Relaxed structures: CsNa5Bi2

In CsNa5Bi2, every Na atom was replaced by Li, K, Ag or In. Each began in the structure of CsNa5Bi2, and the atoms and the lattice relaxed within its symmetry.

CsNa5Bi2 (P3m1), relaxed in r2SCAN:
{"group": "P3m1", "cell": {"a": 5.467, "c": 11.565}, "sites": [["Bi", "1a", 0, 0, 0.6384], ["Bi", "1b", "1/3", "2/3", 0.2099], ["Cs", "1a", 0, 0, 0.0013], ["Na", "1a", 0, 0, 0.3376], ["Na", "1b", "1/3", "2/3", 0.4765], ["Na", "1b", "1/3", "2/3", 0.7443], ["Na", "1c", "2/3", "1/3", 0.229], ["Na", "1c", "2/3", "1/3", 0.6158]]}

CsNa5Bi2 (P3m1), relaxed in HSE03:
{"group": "P3m1", "cell": {"a": 5.479, "c": 11.591}, "sites": [["Bi", "1a", 0, 0, 0.6391], ["Bi", "1b", "1/3", "2/3", 0.2092], ["Cs", "1a", 0, 0, 0.002], ["Na", "1a", 0, 0, 0.338], ["Na", "1b", "1/3", "2/3", 0.4755], ["Na", "1b", "1/3", "2/3", 0.7434], ["Na", "1c", "2/3", "1/3", 0.2309], ["Na", "1c", "2/3", "1/3", 0.6146]]}

CsLi5Bi2 (P3m1), relaxed in r2SCAN:
{"group": "P3m1", "cell": {"a": 4.86, "c": 11.301}, "sites": [["Bi", "1a", 0, 0, 0.6275], ["Bi", "1b", "1/3", "2/3", 0.2355], ["Cs", "1a", 0, 0, 0.0017], ["Li", "1a", 0, 0, 0.3389], ["Li", "1b", "1/3", "2/3", 0.4757], ["Li", "1b", "1/3", "2/3", 0.7065], ["Li", "1c", "2/3", "1/3", 0.2613], ["Li", "1c", "2/3", "1/3", 0.6057]]}

CsLi5Bi2 (P3m1), relaxed in PBEsol:
{"group": "P3m1", "cell": {"a": 4.817, "c": 11.077}, "sites": [["Bi", "1a", 0, 0, 0.6264], ["Bi", "1b", "1/3", "2/3", 0.2327], ["Cs", "1a", 0, 0, 0.0019], ["Li", "1a", 0, 0, 0.3418], ["Li", "1b", "1/3", "2/3", 0.4769], ["Li", "1b", "1/3", "2/3", 0.7104], ["Li", "1c", "2/3", "1/3", 0.2657], ["Li", "1c", "2/3", "1/3", 0.597]]}

CsLi5Bi2 (P3m1), relaxed in HSE03:
{"group": "P3m1", "cell": {"a": 4.845, "c": 11.267}, "sites": [["Bi", "1a", 0, 0, 0.6267], ["Bi", "1b", "1/3", "2/3", 0.2357], ["Cs", "1a", 0, 0, 0.0029], ["Li", "1a", 0, 0, 0.3401], ["Li", "1b", "1/3", "2/3", 0.4759], ["Li", "1b", "1/3", "2/3", 0.7057], ["Li", "1c", "2/3", "1/3", 0.2647], ["Li", "1c", "2/3", "1/3", 0.6011]]}

CsK5Bi2 (P3m1), relaxed in PBEsol:
{"group": "P3m1", "cell": {"a": 6.17, "c": 11.18}, "sites": [["Bi", "1a", 0, 0, 0.6487], ["Bi", "1b", "1/3", "2/3", 0.1623], ["Cs", "1a", 0, 0, 0.9924], ["K", "1a", 0, 0, 0.3276], ["K", "1b", "1/3", "2/3", 0.485], ["K", "1b", "1/3", "2/3", 0.8204], ["K", "1c", "2/3", "1/3", 0.1732], ["K", "1c", "2/3", "1/3", 0.6433]]}

CsK5Bi2 (P3m1), relaxed in HSE03:
{"group": "P3m1", "cell": {"a": 6.254, "c": 11.36}, "sites": [["Bi", "1a", 0, 0, 0.6481], ["Bi", "1b", "1/3", "2/3", 0.1634], ["Cs", "1a", 0, 0, 0.9923], ["K", "1a", 0, 0, 0.3279], ["K", "1b", "1/3", "2/3", 0.4847], ["K", "1b", "1/3", "2/3", 0.819], ["K", "1c", "2/3", "1/3", 0.1752], ["K", "1c", "2/3", "1/3", 0.6422]]}

CsAg5Bi2 (P3m1), unstable to distortion according to a learned potential, relaxed in PBEsol:
{"group": "P3m1", "cell": {"a": 4.732, "c": 11.303}, "sites": [["Ag", "1a", 0, 0, 0.3843], ["Ag", "1b", "1/3", "2/3", 0.4636], ["Ag", "1b", "1/3", "2/3", 0.7095], ["Ag", "1c", "2/3", "1/3", 0.2925], ["Ag", "1c", "2/3", "1/3", 0.5425], ["Bi", "1a", 0, 0, 0.6532], ["Bi", "1b", "1/3", "2/3", 0.2178], ["Cs", "1a", 0, 0, 0.9895]]}

CsAg5Bi2 (P3m1), unstable to distortion according to a learned potential, relaxed in HSE03:
{"group": "P3m1", "cell": {"a": 4.882, "c": 11.347}, "sites": [["Ag", "1a", 0, 0, 0.3728], ["Ag", "1b", "1/3", "2/3", 0.467], ["Ag", "1b", "1/3", "2/3", 0.7107], ["Ag", "1c", "2/3", "1/3", 0.2877], ["Ag", "1c", "2/3", "1/3", 0.5511], ["Bi", "1a", 0, 0, 0.6467], ["Bi", "1b", "1/3", "2/3", 0.2221], ["Cs", "1a", 0, 0, 0.9948]]}

CsIn5Bi2 (P3m1), unstable to distortion according to a learned potential, relaxed in PBEsol:
{"group": "P3m1", "cell": {"a": 5.49, "c": 10.713}, "sites": [["Bi", "1a", 0, 0, 0.6301], ["Bi", "1b", "1/3", "2/3", 0.2123], ["Cs", "1a", 0, 0, 0.9888], ["In", "1a", 0, 0, 0.3377], ["In", "1b", "1/3", "2/3", 0.4826], ["In", "1b", "1/3", "2/3", 0.753], ["In", "1c", "2/3", "1/3", 0.2759], ["In", "1c", "2/3", "1/3", 0.5723]]}

CsIn5Bi2 (P3m1), unstable to distortion according to a learned potential, relaxed in HSE03:
{"group": "P3m1", "cell": {"a": 5.594, "c": 10.955}, "sites": [["Bi", "1a", 0, 0, 0.6249], ["Bi", "1b", "1/3", "2/3", 0.2194], ["Cs", "1a", 0, 0, 0.9875], ["In", "1a", 0, 0, 0.3363], ["In", "1b", "1/3", "2/3", 0.4833], ["In", "1b", "1/3", "2/3", 0.7483], ["In", "1c", "2/3", "1/3", 0.2797], ["In", "1c", "2/3", "1/3", 0.5733]]}

CsIn5Bi2 (P3m1), held on the lattice of CsNa5Bi2, relaxed in r2SCAN:
{"group": "P3m1", "cell": {"a": 5.467, "c": 11.571}, "sites": [["Bi", "1a", 0, 0, 0.6327], ["Bi", "1b", "1/3", "2/3", 0.221], ["Cs", "1a", 0, 0, 0.9938], ["In", "1a", 0, 0, 0.352], ["In", "1b", "1/3", "2/3", 0.4775], ["In", "1b", "1/3", "2/3", 0.7365], ["In", "1c", "2/3", "1/3", 0.2813], ["In", "1c", "2/3", "1/3", 0.558]]}

CsIn5Bi2 (P3m1), held on the lattice of CsNa5Bi2, relaxed in PBEsol:
{"group": "P3m1", "cell": {"a": 5.451, "c": 11.311}, "sites": [["Bi", "1a", 0, 0, 0.631], ["Bi", "1b", "1/3", "2/3", 0.2188], ["Cs", "1a", 0, 0, 0.9933], ["In", "1a", 0, 0, 0.3476], ["In", "1b", "1/3", "2/3", 0.479], ["In", "1b", "1/3", "2/3", 0.7408], ["In", "1c", "2/3", "1/3", 0.2805], ["In", "1c", "2/3", "1/3", 0.5618]]}

CsIn5Bi2 (P3m1), held on the lattice of CsNa5Bi2, relaxed in HSE03:
{"group": "P3m1", "cell": {"a": 5.479, "c": 11.597}, "sites": [["Bi", "1a", 0, 0, 0.6302], ["Bi", "1b", "1/3", "2/3", 0.2218], ["Cs", "1a", 0, 0, 0.9935], ["In", "1a", 0, 0, 0.3507], ["In", "1b", "1/3", "2/3", 0.4772], ["In", "1b", "1/3", "2/3", 0.7371], ["In", "1c", "2/3", "1/3", 0.2809], ["In", "1c", "2/3", "1/3", 0.5614]]}
